Relaxed structures: KFeF3

One point defect at a time was put into KFeF3: F vacancy (site 2 of 2); K vacancy; O interstitial. The perfect cell has 30 atoms. Its lattice was held, and the atoms relaxed.

A neutral F vacancy (site 2 of 2) in KFeF3 (I4/mcm), 30-atom cell, spin-polarized, relaxed in PBEsol:
{"group": "Fmm2", "cell": {"a": 8.168, "b": 24.503, "c": 8.168}, "sites": [["F", "4a", 0, 0, 0.2499], ["F", "8b", 0.25, 0.25, 0.2501], ["F", "8c", 0, 0.1633, 0.2496], ["F", "8c", 0, 0.168, 0.7508], ["F", "8d", 0.2499, 0, 0.5], ["F", "16e", 0.2334, 0.0808, 0.7501], ["F", "16e", 0.2494, 0.1652, 0.5001], ["Fe", "8d", 0.2343, 0, 0.75], ["Fe", "16e", 0.2479, 0.1658, 0.7501], ["K", "8c", 0, 0.0823, 0.4897], ["K", "8c", 0, 0.0823, 0.0102], ["K", "8c", 0, 0.25, 0.5002]]}

A neutral K vacancy in KFeF3 (I4/mcm), 30-atom cell, spin-polarized, relaxed in PBEsol:
{"group": "I-42m", "cell": {"a": 5.776, "c": 24.503}, "sites": [["F", "4c", 0, 0.5, 0], ["F", "8h", 0, 0.5, 0.1666], ["F", "8i", 0.2441, 0.7559, 0.4141], ["F", "8i", 0.2442, 0.2442, 0.4141], ["F", "8i", 0.2492, 0.2492, 0.75], ["Fe", "4d", 0, 0.5, 0.25], ["Fe", "8h", 0, 0.5, 0.0811], ["K", "2b", 0, 0, 0.5], ["K", "4e", 0, 0, 0.1619], ["K", "4e", 0, 0, 0.3345]]}

A neutral O interstitial in KFeF3 (I4/mcm), 30-atom cell, spin-polarized, relaxed in PBEsol:
31
Lattice="-4.0851 0 -4.0829 4.0829 0 -4.0851 4.084 -12.2514 -0.0011" pbc="T T T"
F 2.019 -1.799 -6.516
Fe 6.104 -12.164 -6.07
F 2.02 -6.076 -6.05
F 4.077 -12.088 -6.048
F 2.02 -10.212 -5.996
Fe 2.02 -8.157 -5.95
F 4.031 -8.182 -5.959
F -0.003 -4.017 -6.019
Fe 2.02 -3.958 -6.014
Fe -2.064 -0.072 -6.043
F 2.02 -2.961 -4.411
F 6.104 -12.115 -4.042
F 2.02 -11.948 -4.013
K -0.027 -10.17 -3.963
K 4.068 -10.17 -3.964
F -2.064 -4.037 -3.967
K -0.11 -1.859 -4.037
K 4.15 -1.859 -4.038
F 6.104 -8.382 -3.868
F 2.02 -8.138 -3.911
K -0.115 -6.103 -3.883
K 4.155 -6.103 -3.884
F 2.02 -5.064 -3.415
F 4.047 -12.088 -1.964
Fe 2.021 -3.783 -2.018
F 2.021 -10.133 -1.937
F 4.093 -8.182 -1.875
Fe 2.021 -8.136 -1.854
F -0.041 -4.017 -1.935
O 2.021 -1.912 -1.867
F 2.021 -6.33 -1.366
